Crystal record: TiGaB (P-6m2)

TiGaB was derived from TiB2 (P6/mmm) by replacing 50% of the B by Ga in an ordered pattern.

We optimised the atoms and lattice with plane-wave PBEsol in our DFT code, keeping the symmetry. For comparison we relaxed it with the machine-learned potential MACE-MPA-0 and optB88-vdW (VASP).

Computing times, on virtual CPUs of a shared AMD EPYC server
Method | k-points | One run
PBEsol (our DFT code) | 12×12×11 | 14 s on 1 CPU
optB88-vdW (VASP) | 12×12×11 | not given
OFR2 (VASP) | 12×12×11 | not given
r2SCAN (our DFT code) | 12×12×11 | 13 s on 1 CPU
HSE06 (our DFT code) | 10×10×9 | 37 s on 2 CPUs
MACE-MPA-0 | n/a | under 1 s on 1 CPU
PBEsol+DMFT (w2dynamics) | 18×20×20 | not given
One run is the wall time to compute the 3-atom cell from scratch, at fixed geometry with those k-points, plus any analysis of its bands, orbitals and charges, which differs between methods. DMFT's k-points and times are for primitive cells, which can have fewer atoms, and one run covers its bands and all the iterations of its loop.

The Fermi velocity is from interpolated bands, which at times puts it 10 to 20% too low. The density of states is a broadened average over interpolated bands, and can be 20% or more from the value at the Fermi level itself.

Property | PBEsol | MACE-MPA-0 | optB88-vdW
Formation energy (eV/atom) | −0.342 | −0.277 | −0.265
Volume per atom (Å³) | 11.94 | 12.28 | 12.30
Bulk modulus (GPa) | 169 | 151 | n/a
Density of states at E_F (states/eV per atom) | 0.16 | n/a | 0.17
Shear modulus (GPa) | 108 | 110 | n/a
Debye temperature from elasticity (K) | 615 | 622 | n/a
Highest phonon at Γ (cm⁻¹) | 642 | 631 | 618
Mean Fermi velocity (10⁵ m/s) | 3.1 | n/a | 2.9

It has no band gap in PBEsol, and the states at the Fermi level are mainly Ti d. It has none in HSE06 either. Dynamical mean-field theory (PBEsol+DMFT in w2dynamics; U = 3.7 eV and J = 0.57 eV on Ti d) describes the paramagnet at 600 K. Such results depend on U and J. The paramagnet is a Fermi liquid. It has a mass enhancement of 1.1 and no large unscreened d moment.

At 0 K, PBEsol finds no imaginary vibration at the zone centre, though the hybrid HSE06 in our DFT code finds it unstable, with imaginary vibration at the zone centre (down to 63i cm⁻¹).

The crystal is hexagonal (P-6m2). Its primitive cell in extended XYZ format, in Å:
3
Lattice="-3.5203 0 0 1.7601 -3.0487 0 0 0 3.3374" pbc="T T T"
Ga -1.76 -1.016 1.669
B 0 -2.032 1.669
Ti 0 0 0